Relaxed structures: PtAl2

Films of PtAl2 with (111) faces were cut to different thicknesses. Each has the bulk's composition, and bare surfaces. The in-plane lattice was held at the bulk's, and all atoms relaxed.

The (111) surface of PtAl2 (Fm-3m), 3.4 Å film, relaxed in PBEsol (GPAW):
3
Lattice="4.1748 0 0 -2.0874 3.6154 0 0 0 14.702" pbc="T T F"
Al 0 0 6.775
Pt 2.087 1.205 7.351
Al 0 2.41 7.927

The (111) surface of PtAl2 (Fm-3m), 3.4 Å film, relaxed in revPBE (SIESTA):
3
Lattice="4.238 0 0 -2.119 3.6702 0 0 0 14.702" pbc="T T F"
Al 0 0 6.734
Pt 2.119 1.223 7.351
Al 0 2.447 7.968

The (111) surface of PtAl2 (Fm-3m), 6.8 Å film, relaxed in revPBE (SIESTA):
6
Lattice="4.238 0 0 -2.119 3.6702 0 0 0 18.1061" pbc="T T F"
Al 0 0 6.731
Pt 2.119 1.223 7.365
Al 0 2.447 8.195
Al 2.119 1.223 9.911
Pt 0 2.447 10.741
Al 0 0 11.375

The (111) surface of PtAl2 (Fm-3m), 10.2 Å film, relaxed in revPBE (SIESTA):
9
Lattice="4.238 0 0 -2.119 3.6702 0 0 0 21.5102" pbc="T T F"
Al 0 0 6.717
Pt 2.119 1.223 7.337
Al 0 2.447 8.166
Al 2.119 1.223 9.887
Pt 0 2.447 10.755
Al 0 0 11.624
Al 0 2.447 13.344
Pt 0 0 14.173
Al 2.119 1.223 14.793

The (111) surface of PtAl2 (Fm-3m), 13.6 Å film, relaxed in revPBE (SIESTA):
12
Lattice="4.238 0 0 -2.119 3.6702 0 0 0 24.9142" pbc="T T F"
Al 0 0 6.707
Pt 2.119 1.223 7.302
Al 0 2.447 8.146
Al 2.119 1.223 9.876
Pt 0 2.447 10.713
Al 0 0 11.603
Al 0 2.447 13.311
Pt 0 0 14.201
Al 2.119 1.223 15.038
Al 0 0 16.768
Pt 2.119 1.223 17.612
Al 0 2.447 18.208
